Relaxed structures: NaSrHfNbO6

In NaSrHfNbO6, every Na atom was replaced by Li or K. Each began in the structure of NaSrHfNbO6, and the atoms and the lattice relaxed within its symmetry.

NaSrHfNbO6 (F-43m), unstable to distortion according to a learned potential, relaxed in WC (ABINIT):
{"group": "F-43m", "cell": {"a": 8.049}, "sites": [["Hf", "4c", 0.25, 0.25, 0.25], ["Na", "4a", 0, 0, 0], ["Nb", "4d", 0.25, 0.25, 0.75], ["O", "24g", 0.0046, 0.25, 0.75], ["Sr", "4b", 0, 0, 0.5]]}

NaSrHfNbO6 (F-43m), unstable to distortion according to a learned potential, relaxed in SOGGA11 (VASP):
{"group": "F-43m", "cell": {"a": 8.126}, "sites": [["Hf", "4c", 0.25, 0.25, 0.25], ["Na", "4a", 0, 0, 0], ["Nb", "4d", 0.25, 0.25, 0.75], ["O", "24g", 0.0057, 0.25, 0.75], ["Sr", "4b", 0, 0, 0.5]]}

NaSrHfNbO6 (F-43m), unstable to distortion according to a learned potential, relaxed in SCAN (VASP):
{"group": "F-43m", "cell": {"a": 8.043}, "sites": [["Hf", "4c", 0.25, 0.25, 0.25], ["Na", "4a", 0, 0, 0], ["Nb", "4d", 0.25, 0.25, 0.75], ["O", "24g", 0.0044, 0.25, 0.75], ["Sr", "4b", 0, 0, 0.5]]}

NaSrHfNbO6 (F-43m), unstable to distortion according to a learned potential, relaxed in B1WC (VASP):
{"group": "F-43m", "cell": {"a": 8.012}, "sites": [["Hf", "4c", 0.25, 0.25, 0.25], ["Na", "4a", 0, 0, 0], ["Nb", "4d", 0.25, 0.25, 0.75], ["O", "24g", 0.005, 0.25, 0.75], ["Sr", "4b", 0, 0, 0.5]]}

LiSrHfNbO6 (F-43m), unstable to distortion according to a learned potential, relaxed in PBEsol (Quantum ESPRESSO):
{"group": "F-43m", "cell": {"a": 8.042}, "sites": [["Hf", "4c", 0.25, 0.25, 0.25], ["Li", "4a", 0, 0, 0], ["Nb", "4d", 0.25, 0.25, 0.75], ["O", "24g", 0.005, 0.25, 0.75], ["Sr", "4b", 0, 0, 0.5]]}

LiSrHfNbO6 (F-43m), unstable to distortion according to a learned potential, relaxed in r2SCAN (VASP):
{"group": "F-43m", "cell": {"a": 8.048}, "sites": [["Hf", "4c", 0.25, 0.25, 0.25], ["Li", "4a", 0, 0, 0], ["Nb", "4d", 0.25, 0.25, 0.75], ["O", "24g", 0.0046, 0.25, 0.75], ["Sr", "4b", 0, 0, 0.5]]}

LiSrHfNbO6 (F-43m), unstable to distortion according to a learned potential, relaxed in WC (ABINIT):
{"group": "F-43m", "cell": {"a": 8.032}, "sites": [["Hf", "4c", 0.25, 0.25, 0.25], ["Li", "4a", 0, 0, 0], ["Nb", "4d", 0.25, 0.25, 0.75], ["O", "24g", 0.0046, 0.25, 0.75], ["Sr", "4b", 0, 0, 0.5]]}

LiSrHfNbO6 (F-43m), unstable to distortion according to a learned potential, relaxed in SOGGA11 (VASP):
{"group": "F-43m", "cell": {"a": 8.085}, "sites": [["Hf", "4c", 0.25, 0.25, 0.25], ["Li", "4a", 0, 0, 0], ["Nb", "4d", 0.25, 0.25, 0.75], ["O", "24g", 0.0056, 0.25, 0.75], ["Sr", "4b", 0, 0, 0.5]]}

LiSrHfNbO6 (F-43m), unstable to distortion according to a learned potential, relaxed in SCAN (VASP):
{"group": "F-43m", "cell": {"a": 8.029}, "sites": [["Hf", "4c", 0.25, 0.25, 0.25], ["Li", "4a", 0, 0, 0], ["Nb", "4d", 0.25, 0.25, 0.75], ["O", "24g", 0.0044, 0.25, 0.75], ["Sr", "4b", 0, 0, 0.5]]}

LiSrHfNbO6 (F-43m), unstable to distortion according to a learned potential, relaxed in B1WC (VASP):
{"group": "F-43m", "cell": {"a": 7.995}, "sites": [["Hf", "4c", 0.25, 0.25, 0.25], ["Li", "4a", 0, 0, 0], ["Nb", "4d", 0.25, 0.25, 0.75], ["O", "24g", 0.0049, 0.25, 0.75], ["Sr", "4b", 0, 0, 0.5]]}

KSrHfNbO6 (F-43m), relaxed in HSE06 (VASP):
{"group": "F-43m", "cell": {"a": 8.089}, "sites": [["Hf", "4c", 0.25, 0.25, 0.25], ["K", "4a", 0, 0, 0], ["Nb", "4d", 0.25, 0.25, 0.75], ["O", "24g", 0.0054, 0.25, 0.75], ["Sr", "4b", 0, 0, 0.5]]}

KSrHfNbO6 (F-43m), relaxed in PBEsol (Quantum ESPRESSO):
{"group": "F-43m", "cell": {"a": 8.096}, "sites": [["Hf", "4c", 0.25, 0.25, 0.25], ["K", "4a", 0, 0, 0], ["Nb", "4d", 0.25, 0.25, 0.75], ["O", "24g", 0.0052, 0.25, 0.75], ["Sr", "4b", 0, 0, 0.5]]}

KSrHfNbO6 (F-43m), relaxed in r2SCAN (VASP):
{"group": "F-43m", "cell": {"a": 8.107}, "sites": [["Hf", "4c", 0.25, 0.25, 0.25], ["K", "4a", 0, 0, 0], ["Nb", "4d", 0.25, 0.25, 0.75], ["O", "24g", 0.0048, 0.25, 0.75], ["Sr", "4b", 0, 0, 0.5]]}

KSrHfNbO6 (F-43m), relaxed in WC (ABINIT):
{"group": "F-43m", "cell": {"a": 8.086}, "sites": [["Hf", "4c", 0.25, 0.25, 0.25], ["K", "4a", 0, 0, 0], ["Nb", "4d", 0.25, 0.25, 0.75], ["O", "24g", 0.0048, 0.25, 0.75], ["Sr", "4b", 0, 0, 0.5]]}

KSrHfNbO6 (F-43m), relaxed in SOGGA11 (VASP):
{"group": "F-43m", "cell": {"a": 8.195}, "sites": [["Hf", "4c", 0.25, 0.25, 0.25], ["K", "4a", 0, 0, 0], ["Nb", "4d", 0.25, 0.25, 0.75], ["O", "24g", 0.0059, 0.25, 0.75], ["Sr", "4b", 0, 0, 0.5]]}

KSrHfNbO6 (F-43m), relaxed in SCAN (VASP):
{"group": "F-43m", "cell": {"a": 8.088}, "sites": [["Hf", "4c", 0.25, 0.25, 0.25], ["K", "4a", 0, 0, 0], ["Nb", "4d", 0.25, 0.25, 0.75], ["O", "24g", 0.0046, 0.25, 0.75], ["Sr", "4b", 0, 0, 0.5]]}

KSrHfNbO6 (F-43m), relaxed in B1WC (VASP):
{"group": "F-43m", "cell": {"a": 8.051}, "sites": [["Hf", "4c", 0.25, 0.25, 0.25], ["K", "4a", 0, 0, 0], ["Nb", "4d", 0.25, 0.25, 0.75], ["O", "24g", 0.0051, 0.25, 0.75], ["Sr", "4b", 0, 0, 0.5]]}
